Relaxed structures: Ni3CuAl3

Films of Ni3CuAl3 with (11-20) faces were cut to different thicknesses. Each has the bulk's composition, and bare surfaces. The in-plane lattice was held at the bulk's, and all atoms relaxed.

The (11-20) surface of Ni3CuAl3 (R3m), 4.0 Å film, spin-polarized, relaxed in PBEsol:
21
Lattice="14.1522 0.0008 0 -0.5042 4.5978 0 0 0 15.6706" pbc="T T F"
Al 9.802 0.182 6.328
Al 11.819 3.69 6.34
Al 2.075 1.053 6.379
Cu -0.161 2.355 6.586
Ni 7.82 1.581 6.676
Ni 5.718 2.935 6.728
Ni 3.609 4.292 6.681
Cu 0.083 0.077 7.835
Ni 5.967 0.634 7.835
Al 12.051 1.358 7.835
Ni 3.841 1.908 7.835
Al 9.634 2.549 7.835
Al 1.776 3.324 7.835
Ni 7.608 3.963 7.835
Ni 5.718 2.935 8.943
Ni 7.82 1.581 8.994
Ni 3.609 4.292 8.99
Cu -0.161 2.355 9.085
Al 9.802 0.182 9.343
Al 2.075 1.053 9.291
Al 11.819 3.69 9.33

The (11-20) surface of Ni3CuAl3 (R3m), 5.3 Å film, spin-polarized, relaxed in PBEsol:
28
Lattice="14.1522 0.0008 0 -0.5042 4.5978 0 0 0 17.006" pbc="T T F"
Al 9.759 0.239 6.277
Al 11.824 3.647 6.308
Al 2.111 1.032 6.395
Cu -0.164 2.302 6.648
Ni 7.815 1.605 6.756
Ni 5.717 2.96 6.832
Ni 3.615 4.314 6.774
Cu 0.072 0.02 7.716
Al 12.036 1.316 7.752
Ni 3.837 1.919 7.82
Al 9.641 2.6 7.753
Al 1.776 3.295 7.753
Ni 7.617 3.984 7.795
Ni 5.979 0.658 7.868
Ni 5.727 2.957 9.138
Ni 7.869 1.685 9.211
Ni 3.585 4.218 9.185
Al 9.893 0.301 9.253
Al 2.028 0.996 9.253
Cu -0.18 2.319 9.29
Al 11.784 3.615 9.254
Ni 5.969 0.661 10.174
Ni 3.867 2.015 10.232
Ni 7.563 3.904 10.25
Cu 0.088 0.003 10.358
Al 1.859 3.331 10.611
Al 12.077 1.348 10.698
Al 9.507 2.538 10.729

The (11-20) surface of Ni3CuAl3 (R3m), 6.7 Å film, relaxed in PBEsol:
35
Lattice="14.1522 0.0008 0 -0.5042 4.5978 0 0 0 18.3413" pbc="T T F"
Al 9.678 0.278 6.266
Al 2.149 1.039 6.334
Al 11.865 3.605 6.287
Cu -0.135 2.251 6.604
Ni 7.764 1.615 6.78
Ni 3.652 4.35 6.794
Ni 5.706 2.97 6.889
Al 12.029 1.287 7.694
Al 9.632 2.637 7.687
Al 1.797 3.285 7.704
Cu -0.409 4.58 7.693
Ni 3.83 1.926 7.895
Ni 7.606 3.996 7.877
Ni 5.971 0.668 7.972
Al 9.886 0.353 9.171
Al 1.998 0.957 9.171
Ni 7.885 1.724 9.171
Cu -0.186 2.271 9.171
Ni 5.717 2.972 9.171
Al 11.841 3.605 9.171
Ni 3.541 4.216 9.171
Ni 5.971 0.668 10.37
Ni 3.83 1.926 10.446
Ni 7.606 3.996 10.465
Al 12.029 1.287 10.648
Al 1.797 3.285 10.637
Cu -0.409 4.58 10.648
Al 9.632 2.637 10.655
Ni 5.706 2.97 11.453
Ni 3.652 4.35 11.547
Ni 7.764 1.615 11.562
Cu -0.135 2.251 11.737
Al 2.149 1.039 12.007
Al 9.678 0.278 12.075
Al 11.865 3.605 12.054
